KAlV3O8 (Cm)

The starting structure is that of NaAlTi3O8 (Cm), with Ti replaced by V, and Na replaced by K.

VASP relaxed the atoms and the lattice in PBE+U, with PBE PAW potentials (O, Al, K_sv, V_pv), a 520 eV cutoff, Gaussian smearing of 0.05 eV, U = 3.25 eV on V d and 6×6×4 k-points along the computed cell's own vectors. r2SCAN was run once at that geometry, with no U, from the same starting spins. The spins are collinear and spin–orbit coupling is left out, so no moment has an orbital part. An atom's moment is the part within a sphere round it, so the atoms' moments needn't add up to the cell's. In a test, such moments on V to Ni lay typically 0.2 to 0.4 μB from measured ordered moments. In a test, a search of spin orders like the one below ended with antiparallel spins for three in four known antiferromagnets, and with parallel ones for seven in eight ferromagnets.

Computing times, on virtual CPUs of a shared Intel Xeon server
Method | k-points | Work | Runs | Total CPU time
PBE+U (VASP) | 6×6×4 | 1 cell of 13 atoms, relaxed | 7 | 6.3 h
r2SCAN (VASP) | 6×6×4 | 1 cell of 13 atoms, fixed geometry | 1 | 42 min
A total includes any relaxation, mostly from another method's geometry, and further runs for band edges, spin states, other properties or references, whose cells and meshes can differ.

The PBE+U formation energy is against the pure elements, each relaxed by the same method but with no U on V. It includes the fitted corrections of Wang et al. (2021) that the Materials Project uses: −0.687 eV for each O and −1.700 eV for each V. In a test on known compounds, such values lay typically 0.05 eV per atom from measured enthalpies, and over 0.18 in one case of ten. It doesn't show whether the crystal is stable against other compounds.

The crystal is monoclinic (Cm). Its 13-atom cell in fractional coordinates:
a, b, c = 6.496, 6.496, 6.344 Å; α, β, γ = 106.85°, 106.85°, 34.7°
O 0.5578 0.5578 0.356
O 0.4432 0.4432 0.6365
O 0.6469 0.6469 0.9994
O 0.3538 0.3538 0.9847
O 0.7588 0.7588 0.6359
O 0.2345 0.2345 0.3474
O 0.8643 0.8643 0.2999
O 0.1319 0.1319 0.6896
Al 0.7075 0.7075 0.3071
K 0.0036 0.0036 0.0106
V 0.6092 0.6092 0.7078
V 0.3986 0.3986 0.3225
V 0.29 0.29 0.7026

Spin moments in μB, in the same order of atoms:
PBE+U: −0.03 −0.03 −0.07 −0.09 −0.01 −0.01 −0.06 −0.02 0.00 0.00 1.05 1.08 1.08
r2SCAN: −0.03 −0.06 −0.07 −0.13 0.00 −0.01 −0.06 −0.01 0.00 0.00 0.98 1.17 1.08

Net spin moment of the 13-atom cell: PBE+U gives 3.00 μB, r2SCAN gives 3.00 μB
Formation energy: PBE+U gives −2.605 eV/atom
Volume: PBE+U gives 11.17 Å³ per atom

In PBE+U the state given has parallel spins, and a gap at the computed k-points. Its spins started with sizes of 3 μB on V. The crystal was first relaxed from a start with parallel spins, and two other patterns of signs were then tried at that geometry. The first state is the one given. The nearest other had antiparallel spins that cancel, and lay 8 meV per atom of V above it. So small a difference leaves the true order open. The relaxation kept the symmetry of the atoms and their starting spins. Any distortions of under 0.02 Å were then averaged out.